Relaxed structures: In8Se7S

One point defect at a time was put into In8Se7S: Se vacancy (site 2 of 7); Se vacancy (site 7 of 7); F interstitial. The perfect cell has 48 atoms. Its lattice was held, and the atoms relaxed.

In8Se7S (P3m1), relaxed in r2SCAN+D3(BJ):
{"group": "P3m1", "cell": {"a": 4.005, "c": 33.582}, "sites": [["In", "1b", "1/3", "2/3", 0.21], ["In", "1b", "1/3", "2/3", 0.2929], ["In", "1b", "1/3", "2/3", 0.7058], ["In", "1b", "1/3", "2/3", 0.7887], ["In", "1c", "2/3", "1/3", 0.0407], ["In", "1c", "2/3", "1/3", 0.4619], ["In", "1c", "2/3", "1/3", 0.545], ["In", "1c", "2/3", "1/3", 0.9578], ["S", "1a", 0, 0, 0.5773], ["Se", "1a", 0, 0, 0.0786], ["Se", "1a", 0, 0, 0.424], ["Se", "1a", 0, 0, 0.9199], ["Se", "1c", "2/3", "1/3", 0.1721], ["Se", "1c", "2/3", "1/3", 0.3308], ["Se", "1c", "2/3", "1/3", 0.668], ["Se", "1c", "2/3", "1/3", 0.8266]]}

In8Se7S (P3m1), relaxed in rVV10:
{"group": "P3m1", "cell": {"a": 4.1, "c": 33.223}, "sites": [["In", "1b", "1/3", "2/3", 0.2087], ["In", "1b", "1/3", "2/3", 0.2941], ["In", "1b", "1/3", "2/3", 0.7046], ["In", "1b", "1/3", "2/3", 0.7899], ["In", "1c", "2/3", "1/3", 0.042], ["In", "1c", "2/3", "1/3", 0.4607], ["In", "1c", "2/3", "1/3", 0.5463], ["In", "1c", "2/3", "1/3", 0.9566], ["S", "1a", 0, 0, 0.579], ["Se", "1a", 0, 0, 0.0809], ["Se", "1a", 0, 0, 0.4219], ["Se", "1a", 0, 0, 0.9178], ["Se", "1c", "2/3", "1/3", 0.1699], ["Se", "1c", "2/3", "1/3", 0.3329], ["Se", "1c", "2/3", "1/3", 0.6659], ["Se", "1c", "2/3", "1/3", 0.8288]]}

A neutral Se vacancy (site 2 of 7) in In8Se7S (P3m1), 48-atom cell, relaxed in r2SCAN+D3(BJ):
{"group": "P31m", "cell": {"a": 6.936, "c": 33.582}, "sites": [["In", "1a", 0, 0, 0.0394], ["In", "1a", 0, 0, 0.4636], ["In", "1a", 0, 0, 0.5464], ["In", "1a", 0, 0, 0.9562], ["In", "2b", "1/3", "2/3", 0.0398], ["In", "2b", "1/3", "2/3", 0.4655], ["In", "2b", "1/3", "2/3", 0.5489], ["In", "2b", "1/3", "2/3", 0.9568], ["In", "3c", 0, 0.2823, 0.7013], ["In", "3c", 0, 0.3179, 0.7852], ["In", "3c", 0, 0.3332, 0.2107], ["In", "3c", 0, 0.3333, 0.2937], ["S", "3c", 0, 0.671, 0.5805], ["Se", "1a", 0, 0, 0.1728], ["Se", "1a", 0, 0, 0.3318], ["Se", "1a", 0, 0, 0.8286], ["Se", "2b", "1/3", "2/3", 0.1728], ["Se", "2b", "1/3", "2/3", 0.3317], ["Se", "2b", "1/3", "2/3", 0.6697], ["Se", "2b", "1/3", "2/3", 0.8203], ["Se", "3c", 0, 0.6641, 0.4269], ["Se", "3c", 0, 0.6654, 0.9187], ["Se", "3c", 0, 0.6673, 0.0777]]}

A neutral Se vacancy (site 2 of 7) in In8Se7S (P3m1), 48-atom cell, relaxed in rVV10:
{"group": "P31m", "cell": {"a": 7.101, "c": 33.223}, "sites": [["In", "1a", 0, 0, 0.0452], ["In", "1a", 0, 0, 0.4529], ["In", "1a", 0, 0, 0.5381], ["In", "1a", 0, 0, 0.9596], ["In", "2b", "1/3", "2/3", 0.0444], ["In", "2b", "1/3", "2/3", 0.4497], ["In", "2b", "1/3", "2/3", 0.5357], ["In", "2b", "1/3", "2/3", 0.959], ["In", "3c", 0, 0.2824, 0.3001], ["In", "3c", 0, 0.3187, 0.2134], ["In", "3c", 0, 0.3332, 0.7905], ["In", "3c", 0, 0.3333, 0.705], ["S", "3c", 0, 0.6722, 0.4177], ["Se", "1a", 0, 0, 0.169], ["Se", "1a", 0, 0, 0.666], ["Se", "1a", 0, 0, 0.8295], ["Se", "2b", "1/3", "2/3", 0.1771], ["Se", "2b", "1/3", "2/3", 0.3323], ["Se", "2b", "1/3", "2/3", 0.666], ["Se", "2b", "1/3", "2/3", 0.8294], ["Se", "3c", 0, 0.6635, 0.5754], ["Se", "3c", 0, 0.6648, 0.0837], ["Se", "3c", 0, 0.6675, 0.9202]]}

A neutral Se vacancy (site 7 of 7) in In8Se7S (P3m1), 48-atom cell, relaxed in r2SCAN+D3(BJ):
{"group": "P31m", "cell": {"a": 6.936, "c": 33.582}, "sites": [["In", "1a", 0, 0, 0.0425], ["In", "1a", 0, 0, 0.4599], ["In", "1a", 0, 0, 0.5429], ["In", "1a", 0, 0, 0.9593], ["In", "2b", "1/3", "2/3", 0.0419], ["In", "2b", "1/3", "2/3", 0.4582], ["In", "2b", "1/3", "2/3", 0.5416], ["In", "2b", "1/3", "2/3", 0.9589], ["In", "3c", 0, 0.2826, 0.2973], ["In", "3c", 0, 0.318, 0.2134], ["In", "3c", 0, 0.3333, 0.7879], ["In", "3c", 0, 0.3334, 0.7049], ["S", "3c", 0, 0.6651, 0.5743], ["Se", "1a", 0, 0, 0.1701], ["Se", "1a", 0, 0, 0.6669], ["Se", "1a", 0, 0, 0.8259], ["Se", "2b", "1/3", "2/3", 0.1782], ["Se", "2b", "1/3", "2/3", 0.329], ["Se", "2b", "1/3", "2/3", 0.667], ["Se", "2b", "1/3", "2/3", 0.8259], ["Se", "3c", 0, 0.6654, 0.08], ["Se", "3c", 0, 0.6673, 0.921], ["Se", "3c", 0, 0.6699, 0.4207]]}

A neutral Se vacancy (site 7 of 7) in In8Se7S (P3m1), 48-atom cell, relaxed in rVV10:
{"group": "P31m", "cell": {"a": 7.101, "c": 33.223}, "sites": [["In", "1a", 0, 0, 0.0418], ["In", "1a", 0, 0, 0.4554], ["In", "1a", 0, 0, 0.5407], ["In", "1a", 0, 0, 0.9561], ["In", "2b", "1/3", "2/3", 0.0424], ["In", "2b", "1/3", "2/3", 0.457], ["In", "2b", "1/3", "2/3", 0.5429], ["In", "2b", "1/3", "2/3", 0.9569], ["In", "3c", 0, 0.2828, 0.7013], ["In", "3c", 0, 0.3189, 0.788], ["In", "3c", 0, 0.3332, 0.2109], ["In", "3c", 0, 0.3334, 0.2964], ["S", "3c", 0, 0.6647, 0.4235], ["Se", "1a", 0, 0, 0.1719], ["Se", "1a", 0, 0, 0.3353], ["Se", "1a", 0, 0, 0.8322], ["Se", "2b", "1/3", "2/3", 0.172], ["Se", "2b", "1/3", "2/3", 0.3353], ["Se", "2b", "1/3", "2/3", 0.6687], ["Se", "2b", "1/3", "2/3", 0.8242], ["Se", "3c", 0, 0.6648, 0.9176], ["Se", "3c", 0, 0.6675, 0.0812], ["Se", "3c", 0, 0.6707, 0.5813]]}

A neutral F interstitial in In8Se7S (P3m1), 48-atom cell, spin-polarized, relaxed in r2SCAN+D3(BJ):
{"group": "P31m", "cell": {"a": 6.936, "c": 33.582}, "sites": [["F", "1a", 0, 0, 0.988], ["In", "1a", 0, 0, 0.2067], ["In", "1a", 0, 0, 0.2897], ["In", "1a", 0, 0, 0.706], ["In", "1a", 0, 0, 0.7891], ["In", "2b", "1/3", "2/3", 0.2067], ["In", "2b", "1/3", "2/3", 0.2898], ["In", "2b", "1/3", "2/3", 0.7062], ["In", "2b", "1/3", "2/3", 0.7893], ["In", "3c", 0, 0.665, 0.0391], ["In", "3c", 0, 0.6667, 0.4604], ["In", "3c", 0, 0.6667, 0.5436], ["In", "3c", 0, 0.682, 0.9562], ["S", "3c", 0, 0.3333, 0.576], ["Se", "3c", 0, 0.3305, 0.0771], ["Se", "3c", 0, 0.3333, 0.4225], ["Se", "3c", 0, 0.3408, 0.9182], ["Se", "3c", 0, 0.6665, 0.6682], ["Se", "3c", 0, 0.6667, 0.1689], ["Se", "3c", 0, 0.6667, 0.3278], ["Se", "3c", 0, 0.6672, 0.8269]]}

A neutral F interstitial in In8Se7S (P3m1), 48-atom cell, spin-polarized, relaxed in rVV10:
{"group": "P31m", "cell": {"a": 7.101, "c": 33.223}, "sites": [["F", "1a", 0, 0, 0.0115], ["In", "1a", 0, 0, 0.2106], ["In", "1a", 0, 0, 0.296], ["In", "1a", 0, 0, 0.7083], ["In", "1a", 0, 0, 0.7938], ["In", "2b", "1/3", "2/3", 0.2104], ["In", "2b", "1/3", "2/3", 0.2959], ["In", "2b", "1/3", "2/3", 0.7083], ["In", "2b", "1/3", "2/3", 0.7938], ["In", "3c", 0, 0.6663, 0.9596], ["In", "3c", 0, 0.6667, 0.5408], ["In", "3c", 0, 0.6667, 0.4552], ["In", "3c", 0, 0.6824, 0.0449], ["S", "3c", 0, 0.3333, 0.4223], ["Se", "3c", 0, 0.3313, 0.9204], ["Se", "3c", 0, 0.3333, 0.5797], ["Se", "3c", 0, 0.3405, 0.084], ["Se", "3c", 0, 0.6665, 0.3348], ["Se", "3c", 0, 0.6667, 0.6693], ["Se", "3c", 0, 0.6668, 0.8325], ["Se", "3c", 0, 0.6672, 0.1718]]}
